Computed properties of Ca3In4Al2 (C2/m)

This crystal was derived from Ca3Ga4Al2 (C2/m) by replacing Ga by In.

How was it computed?
The geometry is from PBEsol (VASP, 450 eV cutoff) under symmetry constraints. Values from the machine-learned potential PET-MAD-S 1.6 and r2SCAN (VASP) follow a separate relaxation.

Computing times, on virtual CPUs of a shared Intel Xeon server
Method | k-points | One run
PBEsol (VASP) | 9×9×4 | 4.8 min on 2 CPUs
r2SCAN (VASP) | 9×9×4 | 2.9 min on 12 CPUs
PET-MAD-S 1.6 | n/a | under 1 s on 1 CPU
One run is the wall time to compute the 9-atom cell from scratch, at fixed geometry with those k-points, plus any analysis of its bands, orbitals and charges, which differs between methods.

A machine-learned potential finds that this structure, once disturbed, distorts and gains at least 43 meV per atom. The density of states is a broadened average over interpolated bands, and can be 20% or more from the value at the Fermi level itself. A review of the runs doubts the volume per atom and density of states from r2SCAN (VASP), as this method may have relaxed the cell to another structure than the given one.

Where are the atoms?
The crystal is monoclinic (C2/m). Its primitive cell in POSCAR format:
Ca3In4Al2
1.0
5.5551 -2.4099 -0.386
5.5551 2.4099 -0.386
-3.3346 0 8.477
Al Ca In
2 3 4
Direct
0.3888 0.3888 0.7215
0.6112 0.6112 0.2785
0 0 0
0.3357 0.3357 0.3289
0.6643 0.6643 0.6711
0.0849 0.0849 0.4149
0.9151 0.9151 0.5851
0.3071 0.3071 0.9689
0.6929 0.6929 0.0311

What is known of its stability?
At 0 K, PET-MAD-S 1.6 finds a vibration that is very soft or unstable.

What does the calculation predict?
Property | Method and value
Formation energy (eV/atom) | PBEsol gives −0.377, PET-MAD-S 1.6 gives −0.438
Volume per atom (Å³) | PBEsol gives 24.53, PET-MAD-S 1.6 gives 25.40, r2SCAN gives 26.07
Bulk modulus (GPa) | PET-MAD-S 1.6 gives 40
Density of states at E_F (states/eV per atom) | PBEsol gives 0.44, r2SCAN gives 0.37

It has no band gap in PBEsol, and the states at the Fermi level are mainly In p and Ca d. SOGGA11 in the program VASP has no result, as it relaxes the crystal to another structure.